Relaxed structures: Al2WMo

Biaxial strain was applied to Al2WMo in the (001) plane. Positive strain is tensile. Indices refer to the conventional cell of the ordered crystal (C2/m). The atoms and the rest of the lattice relaxed, so that the only stress is the imposed one.

Al2WMo (C2/m), relaxed in r2SCAN (VASP):
{"group": "C2/m", "cell": {"a": 5.434, "b": 8.537, "c": 2.717, "beta": 105.93}, "sites": [["Al", "4f", 0.25, 0.25, 0.5], ["Mo", "2a", 0, 0, 0], ["W", "2b", 0, 0.5, 0]]}

Al2WMo (C2/m), relaxed in PBEsol (VASP):
{"group": "C2/m", "cell": {"a": 5.419, "b": 8.516, "c": 2.708, "beta": 106.08}, "sites": [["Al", "4f", 0.25, 0.25, 0.5], ["Mo", "2a", 0, 0, 0], ["W", "2b", 0, 0.5, 0]]}

Al2WMo (C2/m), relaxed in rSCAN (GPAW):
{"group": "C2/m", "cell": {"a": 5.437, "b": 8.528, "c": 2.718, "beta": 105.91}, "sites": [["Al", "4f", 0.25, 0.25, 0.5], ["Mo", "2a", 0, 0, 0], ["W", "2b", 0, 0.5, 0]]}

Al2WMo (C2/m), -2% biaxial strain in the (001) plane, relaxed in r2SCAN (VASP):
{"group": "C2/m", "cell": {"a": 5.325, "b": 8.366, "c": 2.732, "beta": 104.46}, "sites": [["Al", "4f", 0.25, 0.25, 0.5], ["Mo", "2a", 0, 0, 0], ["W", "2b", 0, 0.5, 0]]}

Al2WMo (C2/m), -2% biaxial strain in the (001) plane, relaxed in PBEsol (VASP):
{"group": "C2/m", "cell": {"a": 5.31, "b": 8.345, "c": 2.724, "beta": 104.57}, "sites": [["Al", "4f", 0.25, 0.25, 0.5], ["Mo", "2a", 0, 0, 0], ["W", "2b", 0, 0.5, 0]]}

Al2WMo (C2/m), -1% biaxial strain in the (001) plane, relaxed in r2SCAN (VASP):
{"group": "C2/m", "cell": {"a": 5.38, "b": 8.452, "c": 2.724, "beta": 105.2}, "sites": [["Al", "4f", 0.25, 0.25, 0.5], ["Mo", "2a", 0, 0, 0], ["W", "2b", 0, 0.5, 0]]}

Al2WMo (C2/m), -1% biaxial strain in the (001) plane, relaxed in PBEsol (VASP):
{"group": "C2/m", "cell": {"a": 5.365, "b": 8.43, "c": 2.715, "beta": 105.37}, "sites": [["Al", "4f", 0.25, 0.25, 0.5], ["Mo", "2a", 0, 0, 0], ["W", "2b", 0, 0.5, 0]]}

Al2WMo (C2/m), +1% biaxial strain in the (001) plane, relaxed in r2SCAN (VASP):
{"group": "C2/m", "cell": {"a": 5.488, "b": 8.622, "c": 2.712, "beta": 106.75}, "sites": [["Al", "4f", 0.25, 0.25, 0.5], ["Mo", "2a", 0, 0, 0], ["W", "2b", 0, 0.5, 0]]}

Al2WMo (C2/m), +1% biaxial strain in the (001) plane, relaxed in PBEsol (VASP):
{"group": "C2/m", "cell": {"a": 5.473, "b": 8.601, "c": 2.702, "beta": 106.86}, "sites": [["Al", "4f", 0.25, 0.25, 0.5], ["Mo", "2a", 0, 0, 0], ["W", "2b", 0, 0.5, 0]]}

Al2WMo (C2/m), +2% biaxial strain in the (001) plane, relaxed in r2SCAN (VASP):
{"group": "C2/m", "cell": {"a": 5.543, "b": 8.708, "c": 2.708, "beta": 107.59}, "sites": [["Al", "4f", 0.25, 0.25, 0.5], ["Mo", "2a", 0, 0, 0], ["W", "2b", 0, 0.5, 0]]}

Al2WMo (C2/m), +2% biaxial strain in the (001) plane, relaxed in PBEsol (VASP):
{"group": "C2/m", "cell": {"a": 5.528, "b": 8.686, "c": 2.697, "beta": 107.69}, "sites": [["Al", "4f", 0.25, 0.25, 0.5], ["Mo", "2a", 0, 0, 0], ["W", "2b", 0, 0.5, 0]]}

Al2WMo (C2/m), +2% biaxial strain in the (001) plane, relaxed in rSCAN (GPAW):
{"group": "C2/m", "cell": {"a": 5.546, "b": 8.699, "c": 2.707, "beta": 107.48}, "sites": [["Al", "4f", 0.25, 0.25, 0.5], ["Mo", "2a", 0, 0, 0], ["W", "2b", 0, 0.5, 0]]}

Al2WMo (C2/m), +2% biaxial strain in the (001) plane, other dimensions held, relaxed in r2SCAN (VASP):
{"group": "C2/m", "cell": {"a": 5.543, "b": 8.708, "c": 2.721, "beta": 106.22}, "sites": [["Al", "4f", 0.25, 0.25, 0.5], ["Mo", "2a", 0, 0, 0], ["W", "2b", 0, 0.5, 0]]}

Al2WMo (C2/m), +2% biaxial strain in the (001) plane, other dimensions held, relaxed in PBEsol (VASP):
{"group": "C2/m", "cell": {"a": 5.527, "b": 8.686, "c": 2.712, "beta": 106.38}, "sites": [["Al", "4f", 0.25, 0.25, 0.5], ["Mo", "2a", 0, 0, 0], ["W", "2b", 0, 0.5, 0]]}
